Relaxed structures: CdSiP2

In CdSiP2, a fraction x of the Cd atoms was replaced by Mg. Every composition used one cell of 8 atoms with 2 of these sites, and the atoms and the lattice relaxed.

MgCdSi2P4 (I-4), relaxed in r2SCAN+D3(BJ)-ATM:
{"group": "I-4", "cell": {"a": 5.683, "c": 10.307}, "sites": [["Cd", "2a", 0, 0, 0], ["Mg", "2c", 0, 0.5, 0.25], ["P", "8g", 0.206, 0.7531, 0.6269], ["Si", "2b", 0, 0, 0.5], ["Si", "2d", 0, 0.5, 0.75]]}
